Computed properties of Zr2Pd4ZnGa (P-6m2)

This crystal was built from ZrCu2Ga (P63/mmc) by replacing Cu by Pd, then making a 2 + 2 superlattice of Ga and Zn (0001) planes (on the ordered crystal's own axes).

Method
Structure relaxed by r2SCAN in the program VASP. Relaxed separately: PBEsol (VASP) and the machine-learned potential PET-OMAD-S.

Computing times, on virtual CPUs of a shared Intel Xeon server
Method | k-points | One run
r2SCAN (VASP) | 9×9×2 | not given
r2SCAN (GPAW) | 9×9×2 | 9.2 min on 8 CPUs
PBEsol (VASP) | 9×9×2 | not given
MVS (VASP) | 9×9×2 | not given
PET-OMAD-S | n/a | under 1 s on 1 CPU
One run is the wall time to compute the 16-atom cell from scratch, at fixed geometry with those k-points, plus any analysis of its bands, orbitals and charges, which differs between methods.

The density of states is a broadened average over interpolated bands, and can be 20% or more from the value at the Fermi level itself. The k-mesh alone can make changes of about 3% in the density of states, so its trend here is hardly resolved.

Structure
The crystal is hexagonal (P-6m2). Its primitive cell in extended XYZ format, in Å:
16
Lattice="4.2902 0 0 -2.1451 3.7154 0 0 0 17.0981" pbc="T T T"
Pd 0 2.477 5.02
Pd 0 2.477 13.568
Pd 2.145 1.238 3.523
Pd 2.145 1.238 12.085
Pd 2.145 1.238 0.752
Pd 2.145 1.238 9.288
Pd 0 2.477 7.805
Pd 0 2.477 16.353
Zn 0 0 17.097
Zn 0 0 4.276
Ga 0 0 8.551
Ga 0 0 12.822
Zr 0 2.477 2.137
Zr 0 2.477 10.686
Zr 2.145 1.238 6.413
Zr 2.145 1.238 14.959

Properties
Method | Formation energy (eV/atom) | Volume per atom (Å³) | Bulk modulus (GPa) | Density of states within 0.4 eV of E_F (states/eV per atom)
r2SCAN | −0.740 | 17.03 | n/a | 0.53
PBEsol | −0.718 | 16.67 | n/a | 0.56
PET-OMAD-S | −0.734 | 16.66 | 146 | n/a

It has no band gap in r2SCAN, and the states at the Fermi level are mainly Zr d, Pd d and Pd p.

Stability
At 0 K, PET-OMAD-S finds no imaginary vibration in a supercell of 64 atoms.